Computed properties of IrCu12Ga3 (P4/mmm)

This crystal was modelled from RuNi12Ga3 (P4/mmm) by replacing Ru by Ir, then replacing Ni by Cu.

Method
PBEsol: plane-wave DFT (GPAW), gave the structure
SevenNet-0: machine-learned potential, relaxed for itself

Computing times, on virtual CPUs of a shared Intel Xeon server
Method | k-points | One run
PBEsol (GPAW) | 9×9×2 | 3.2 min on 8 CPUs
r2SCAN (VASP) | 9×9×2 | not given
SevenNet-0 | n/a | under 1 s on 1 CPU
One run is the wall time to compute the 16-atom cell from scratch, at fixed geometry with those k-points, plus any analysis of its bands, orbitals and charges, which differs between methods.

The density of states is a broadened average over interpolated bands, and can be 20% or more from the value at the Fermi level itself.

Structure
data_IrCu12Ga3
_symmetry_space_group_name_H-M 'P4/mmm'
_symmetry_Int_Tables_number 123
_cell_length_a 3.685
_cell_length_b 3.685
_cell_length_c 14.31
_cell_angle_alpha 90
_cell_angle_beta 90
_cell_angle_gamma 90
loop_
_atom_site_label
_atom_site_fract_x
_atom_site_fract_y
_atom_site_fract_z
Cu1 0 0 0
Cu2 0 0 0.5
Cu3 0 0 0.252
Cu4 0 0.5 0.1257
Cu5 0 0.5 0.3747
Ga1 0.5 0.5 0.5
Ga2 0.5 0.5 0.2472
Ir1 0.5 0.5 0

Stability
At 0 K, SevenNet-0 finds no imaginary vibration in a supercell of 64 atoms.

Properties
Property | PBEsol | SevenNet-0
Formation energy (eV/atom) | −0.057 | −0.040
Volume per atom (Å³) | 12.14 | 12.61
Bulk modulus (GPa) | n/a | 123
Density of states within 0.4 eV of E_F (states/eV per atom) | 0.34 | n/a

It has no band gap in PBEsol, and the states at the Fermi level are mainly Cu d and Ir d.